Relaxed structures: Ti4CrWGa4

Superlattices of Ti4CrWGa4 and Ti4CrWAl4 were built with (100) interfaces. Each has n planes of Ga and then n of Al, and n was varied. Each stands free: its atoms and lattice relaxed, so the two kinds of layer share one in-plane lattice. The two pure crystals are given unstrained, in the same structure.

Ti4CrWGa4 (P4/m), spin-polarized, relaxed in PBEsol (VASP):
{"group": "P4/m", "cell": {"a": 6.714, "c": 3.398}, "sites": [["Cr", "1d", 0.5, 0.5, 0.5], ["Ga", "4k", 0.1395, 0.3803, 0.5], ["Ti", "4j", 0.1571, 0.6903, 0], ["W", "1b", 0, 0, 0.5]]}

Ti4CrWAl2Ga2 (P2/m), 2 + 2 superlattice, spin-polarized, relaxed in r2SCAN (VASP):
{"group": "P2/m", "cell": {"a": 6.867, "b": 3.418, "c": 6.873, "beta": 90.17}, "sites": [["Al", "2n", 0.3801, 0.5, 0.1396], ["Cr", "1h", 0.5, 0.5, 0.5], ["Ga", "2n", 0.1414, 0.5, 0.6168], ["Ti", "2m", 0.145, 0, 0.3069], ["Ti", "2m", 0.3001, 0, 0.8477], ["W", "1b", 0, 0.5, 0]]}

Ti4CrWAl2Ga2 (Pm), 4 + 4 superlattice, spin-polarized, relaxed in r2SCAN (VASP):
{"group": "Pm", "cell": {"a": 6.867, "b": 3.416, "c": 13.747, "beta": 90.03}, "sites": [["Al", "1b", 0.1445, 0.5, 0.3088], ["Al", "1b", 0.3822, 0.5, 0.5726], ["Al", "1b", 0.6171, 0.5, 0.4291], ["Al", "1b", 0.8626, 0.5, 0.1896], ["Cr", "1b", 0.4972, 0.5, 0.7525], ["Cr", "1b", 0.5026, 0.5, 0.2471], ["Ga", "1b", 0.137, 0.5, 0.81], ["Ga", "1b", 0.3814, 0.5, 0.0678], ["Ga", "1b", 0.6188, 0.5, 0.9299], ["Ga", "1b", 0.8564, 0.5, 0.6922], ["Ti", "1a", 0.1447, 0, 0.6548], ["Ti", "1a", 0.1529, 0, 0.149], ["Ti", "1a", 0.3015, 0, 0.4286], ["Ti", "1a", 0.3044, 0, 0.9234], ["Ti", "1a", 0.6926, 0, 0.0732], ["Ti", "1a", 0.7012, 0, 0.5748], ["Ti", "1a", 0.849, 0, 0.8483], ["Ti", "1a", 0.8541, 0, 0.3482], ["W", "1b", 0.0006, 0.5, 0.5006], ["W", "1b", 0.9991, 0.5, 0.9995]]}

Ti4CrWAl4 (P4/m), spin-polarized, unstable to distortion according to a learned potential, relaxed in r2SCAN (VASP):
{"group": "P4/m", "cell": {"a": 6.978, "c": 3.365}, "sites": [["Al", "4k", 0.1447, 0.3855, 0.5], ["Cr", "1d", 0.5, 0.5, 0.5], ["Ti", "4j", 0.1413, 0.7019, 0], ["W", "1b", 0, 0, 0.5]]}
